Ba4SnF10 (I4/m)

The starting structure is a calculated one from the Alexandria database (agm005995715).

Method
We optimised the atoms and lattice with plane-wave r2SCAN in VASP, keeping the symmetry. We then ran the hybrid HSE06 (VASP) on the result. For comparison we relaxed it with PBEsol (GPAW) and the machine-learned potential SevenNet-l3i5.

Computing times, on virtual CPUs of a shared Intel Xeon server
Method | k-points | One run
r2SCAN (VASP) | 5×5×5 | not given
r2SCAN (GPAW) | 5×5×5 | 11 min on 8 CPUs
PBEsol (GPAW) | 5×5×5 | 7.3 min on 2 CPUs
HSE06 (VASP) | 3×3×3 | not given
SevenNet-l3i5 | n/a | under 1 s on 1 CPU
One run is the wall time to compute the 15-atom cell from scratch, at fixed geometry with those k-points, plus any analysis of its bands, orbitals and charges, which differs between methods.

Structure
The crystal is tetragonal, I4/m (No. 87), with a = 9.660 Å, c = 6.116 Å. Its sites are F 4d (0, 1/2, 1/4), 16i (0.097, 0.194, 0.241); Sn 2a (0, 0, 0); Ba 8h (0.202, 0.399, 0). Ba has 8 F at 2.66 to 2.68 Å; Sn has 8 F at 2.56 Å.

Properties
Band gap (eV): r2SCAN gives 5.09, HSE06 gives 6.02, PBEsol gives 4.65
Formation energy (eV/atom): r2SCAN gives −3.821, PBEsol gives −3.522, SevenNet-l3i5 gives −3.580
Volume per atom (Å³): r2SCAN gives 19.02, PBEsol gives 18.80, SevenNet-l3i5 gives 19.88
Bulk modulus (GPa): PBEsol gives 66, SevenNet-l3i5 gives 59
Harmonic-mean electron mass (m_e): r2SCAN gives 1.168, PBEsol gives 1.167
Shear modulus (GPa): PBEsol gives 25, SevenNet-l3i5 gives 22
Debye temperature from elasticity (K): PBEsol gives 278, SevenNet-l3i5 gives 263
Highest TO phonon at Γ (cm⁻¹): PBEsol gives 309, SevenNet-l3i5 gives 301

In r2SCAN the gap is indirect; the valence edge is mainly F p and Sn s.

Stability
At 0 K, PBEsol finds it unstable, with imaginary vibration at the zone centre (down to 52i cm⁻¹).